Trigonal NbW2CN2 from first principles

The starting structure is that of WN (P-6m2), with 1/3 of the W replaced by Nb and 1/3 of the N replaced by C in one ordered arrangement.

Method
The DFT code relaxed the cell in PBE, with the DFT code's soft PAW datasets, plane waves to 420 eV, Gaussian smearing of 0.1 eV. A copy was also relaxed with the machine-learned potential SevenNet-0 and r2SCAN.

Computing times, on virtual CPUs of a shared Intel Xeon (Granite Rapids) server
Method | k-points | One run
PBE | 14×14×4 | 54 s on 1 CPU
r2SCAN | 14×14×4 | 34 s on 1 CPU
SevenNet-0 | n/a | under 1 s on 1 CPU
One run is the wall time to compute the 6-atom cell from scratch, at fixed geometry with those k-points, plus any analysis of its bands, orbitals and charges, which differs between methods.

The density of states is a broadened average over interpolated bands, and can be 20% or more from the value at the Fermi level itself. The formation energy's elemental references include diamond-cubic C.

Structure
The crystal is trigonal (P3m1). Its primitive cell in fractional coordinates:
a, b, c = 2.924, 2.924, 8.62 Å; α, β, γ = 90°, 90°, 120°
C 0 0 0.6572
N 0 0 0.0109
N 0 0 0.3319
Nb 0.3333 0.6667 0.832
W 0.3333 0.6667 0.168
W 0.3333 0.6667 0.5001

Properties
Property | Method and value
Formation energy (eV/atom) | PBE gives −0.425, SevenNet-0 gives −0.261, r2SCAN gives −0.526
Volume per atom (Å³) | PBE gives 10.64, SevenNet-0 gives 10.77, r2SCAN gives 10.52
Bulk modulus (GPa) | SevenNet-0 gives 307
Density of states at E_F (states/eV per atom) | PBE gives 0.32, r2SCAN gives 0.31

It has no band gap in PBE, and the states at the Fermi level are mainly W d and Nb d.

Stability
At 0 K, SevenNet-0 finds no imaginary vibration in a supercell of 24 atoms.